Crystal record: Ba2MgFe4Si4 (Cmcm)

The starting structure is that of Ba2MgIr4Ge4 (Cmcm), with Ir replaced by Fe, and Ge replaced by Si.

Method
VASP relaxed the atoms and the lattice in PBE, with PBE PAW potentials (Mg, Si, Fe_pv, Ba_sv_GW), a 520 eV cutoff, Gaussian smearing of 0.1 eV and 5×5×3 k-points along the computed cell's own vectors. The spins are collinear and spin–orbit coupling is left out, so no moment has an orbital part. An atom's moment is the part within a sphere round it, so the atoms' moments needn't add up to the cell's. In a test, such moments on V to Ni lay typically 0.2 to 0.4 μB from measured ordered moments. In a test, a search of spin orders like the one below ended with antiparallel spins for three in four known antiferromagnets, and with parallel ones for seven in eight ferromagnets.

Computing times, on virtual CPUs of a shared server
Method | k-points | Work | Runs | Total CPU time
PBE (VASP) | 5×5×3 | 1 cell of 22 atoms, relaxed | 5 | 6.4 h
A total includes any relaxation, mostly from another method's geometry, and further runs for band edges, spin states, other properties or references, whose cells and meshes can differ.

The PBE formation energy is against the pure elements, each relaxed by the same method, and has no fitted corrections. In a test on known compounds, such values lay typically 0.05 eV per atom from measured enthalpies, and over 0.18 in one case of ten. It doesn't show whether the crystal is stable against other compounds.

Results
Net spin moment of the 22-atom cell: PBE gives 10.07 μB
Formation energy: PBE gives −0.299 eV/atom
Volume: PBE gives 18.54 Å³ per atom

In PBE the state given has parallel spins, and no gap or one of under 0.1 eV. Its spins started with sizes of 3 μB on Fe. The crystal was first relaxed from a start with parallel spins, and two other patterns of signs were then tried at that geometry. The first state is the one given. The nearest other had antiparallel spins that cancel, and lay 15 meV per atom of Fe above it. An order that wasn't tried may lie lower. The relaxation kept the symmetry of the atoms and their starting spins. Any distortions of under 0.02 Å were then averaged out.

Structure
The crystal is orthorhombic (Cmcm). Its 22-atom cell in fractional coordinates:
a, b, c = 6.278, 6.278, 11.199 Å; α, β, γ = 90°, 90°, 67.53°
Mg 0.976 0.024 0.25
Mg 0.024 0.976 0.75
Si 0.0997 0.518 0.25
Si 0.518 0.0997 0.75
Si 0.9003 0.482 0.75
Si 0.482 0.9003 0.25
Si 0.651 0.349 0.4325
Si 0.349 0.651 0.5675
Si 0.651 0.349 0.0675
Si 0.349 0.651 0.9325
Fe 0.7324 0.4992 0.25
Fe 0.4992 0.7324 0.75
Fe 0.2676 0.5008 0.75
Fe 0.5008 0.2676 0.25
Fe 0.3413 0.6587 0.3585
Fe 0.6587 0.3413 0.6415
Fe 0.3413 0.6587 0.1415
Fe 0.6587 0.3413 0.8585
Ba 0.2036 0.2036 0.5
Ba 0.2036 0.2036 0
Ba 0.7964 0.7964 0.5
Ba 0.7964 0.7964 0

Spin moments in μB, in the same order of atoms:
PBE: 0.00 0.00 −0.07 −0.07 −0.07 −0.07 −0.05 −0.05 −0.05 −0.05 1.53 1.53 1.53 1.53 1.17 1.17 1.17 1.17 −0.01 −0.01 −0.01 −0.01